Relaxed structures: ZnO

A uniaxial stress strained ZnO along [0001]. Positive strain is tensile. The atoms and the rest of the lattice relaxed, so that the only stress is the imposed one.

ZnO (R3m), relaxed in PBEsol+D3(BJ) (SIESTA):
{"group": "R3m", "cell": {"a": 3.228, "c": 23.342}, "sites": [["O", "3a", 0, 0, 0.4715], ["O", "3a", 0, 0, 0.6936], ["O", "3a", 0, 0, 0.9158], ["Zn", "3a", 0, 0, 0.0001], ["Zn", "3a", 0, 0, 0.5559], ["Zn", "3a", 0, 0, 0.7782]]}

ZnO (R3m), +1.5% uniaxial strain along [0001], relaxed in r2SCAN (VASP):
{"group": "R3m", "cell": {"a": 3.221, "c": 23.933}, "sites": [["O", "3a", 0, 0, 0.4722], ["O", "3a", 0, 0, 0.6944], ["O", "3a", 0, 0, 0.9166], ["Zn", "3a", 0, 0, 0.5551], ["Zn", "3a", 0, 0, 0.7774], ["Zn", "3a", 0, 0, 0.9994]]}

ZnO (R3m), +1.5% uniaxial strain along [0001], relaxed in PBEsol (Quantum ESPRESSO):
{"group": "R3m", "cell": {"a": 3.21, "c": 23.889}, "sites": [["O", "3a", 0, 0, 0.4723], ["O", "3a", 0, 0, 0.6944], ["O", "3a", 0, 0, 0.9167], ["Zn", "3a", 0, 0, 0.555], ["Zn", "3a", 0, 0, 0.7773], ["Zn", "3a", 0, 0, 0.9994]]}

ZnO (R3m), +1.5% uniaxial strain along [0001], relaxed in PBEsol+D3(BJ) (SIESTA):
{"group": "R3m", "cell": {"a": 3.211, "c": 23.696}, "sites": [["O", "3a", 0, 0, 0.0836], ["O", "3a", 0, 0, 0.3058], ["O", "3a", 0, 0, 0.5279], ["Zn", "3a", 0, 0, 0.0004], ["Zn", "3a", 0, 0, 0.2224], ["Zn", "3a", 0, 0, 0.4447]]}

ZnO (R3m), +3% uniaxial strain along [0001], relaxed in r2SCAN (VASP):
{"group": "R3m", "cell": {"a": 3.206, "c": 24.286}, "sites": [["O", "3a", 0, 0, 0.4727], ["O", "3a", 0, 0, 0.6949], ["O", "3a", 0, 0, 0.9171], ["Zn", "3a", 0, 0, 0.5545], ["Zn", "3a", 0, 0, 0.777], ["Zn", "3a", 0, 0, 0.999]]}

ZnO (R3m), +3% uniaxial strain along [0001], relaxed in PBEsol (Quantum ESPRESSO):
{"group": "R3m", "cell": {"a": 3.195, "c": 24.242}, "sites": [["O", "3a", 0, 0, 0.4728], ["O", "3a", 0, 0, 0.6949], ["O", "3a", 0, 0, 0.9171], ["Zn", "3a", 0, 0, 0.5546], ["Zn", "3a", 0, 0, 0.7768], ["Zn", "3a", 0, 0, 0.999]]}

ZnO (R3m), +3% uniaxial strain along [0001], relaxed in PBEsol+D3(BJ) (SIESTA):
{"group": "R3m", "cell": {"a": 3.192, "c": 24.046}, "sites": [["O", "3a", 0, 0, 0.4726], ["O", "3a", 0, 0, 0.6948], ["O", "3a", 0, 0, 0.917], ["Zn", "3a", 0, 0, 0.5547], ["Zn", "3a", 0, 0, 0.777], ["Zn", "3a", 0, 0, 0.9991]]}

ZnO (R3m), +4.5% uniaxial strain along [0001], relaxed in r2SCAN (VASP):
{"group": "R3m", "cell": {"a": 3.191, "c": 24.64}, "sites": [["O", "3a", 0, 0, 0.0824], ["O", "3a", 0, 0, 0.3047], ["O", "3a", 0, 0, 0.5269], ["Zn", "3a", 0, 0, 0.0014], ["Zn", "3a", 0, 0, 0.2237], ["Zn", "3a", 0, 0, 0.4459]]}

ZnO (R3m), +4.5% uniaxial strain along [0001], relaxed in PBEsol (Quantum ESPRESSO):
{"group": "R3m", "cell": {"a": 3.18, "c": 24.595}, "sites": [["O", "3a", 0, 0, 0.4732], ["O", "3a", 0, 0, 0.6954], ["O", "3a", 0, 0, 0.9176], ["Zn", "3a", 0, 0, 0.5541], ["Zn", "3a", 0, 0, 0.7763], ["Zn", "3a", 0, 0, 0.9985]]}

ZnO (R3m), +4.5% uniaxial strain along [0001], relaxed in PBEsol+D3(BJ) (SIESTA):
{"group": "R3m", "cell": {"a": 3.177, "c": 24.396}, "sites": [["O", "3a", 0, 0, 0.0826], ["O", "3a", 0, 0, 0.3047], ["O", "3a", 0, 0, 0.5269], ["Zn", "3a", 0, 0, 0.0014], ["Zn", "3a", 0, 0, 0.2235], ["Zn", "3a", 0, 0, 0.4458]]}

ZnO (R3m), +4.5% uniaxial strain along [0001], other dimensions held, relaxed in r2SCAN (VASP):
{"group": "R3m", "cell": {"a": 3.236, "c": 24.64}, "sites": [["O", "3a", 0, 0, 0.4727], ["O", "3a", 0, 0, 0.6949], ["O", "3a", 0, 0, 0.9171], ["Zn", "3a", 0, 0, 0.5545], ["Zn", "3a", 0, 0, 0.7769], ["Zn", "3a", 0, 0, 0.999]]}

ZnO (R3m), +4.5% uniaxial strain along [0001], other dimensions held, relaxed in PBEsol (Quantum ESPRESSO):
{"group": "R3m", "cell": {"a": 3.226, "c": 24.595}, "sites": [["O", "3a", 0, 0, 0.4728], ["O", "3a", 0, 0, 0.6949], ["O", "3a", 0, 0, 0.9171], ["Zn", "3a", 0, 0, 0.5546], ["Zn", "3a", 0, 0, 0.7768], ["Zn", "3a", 0, 0, 0.9989]]}

ZnO (R3m), +4.5% uniaxial strain along [0001], other dimensions held, relaxed in PBEsol+D3(BJ) (SIESTA):
{"group": "R3m", "cell": {"a": 3.227, "c": 24.396}, "sites": [["O", "3a", 0, 0, 0.083], ["O", "3a", 0, 0, 0.3053], ["O", "3a", 0, 0, 0.5273], ["Zn", "3a", 0, 0, 0.001], ["Zn", "3a", 0, 0, 0.223], ["Zn", "3a", 0, 0, 0.4453]]}
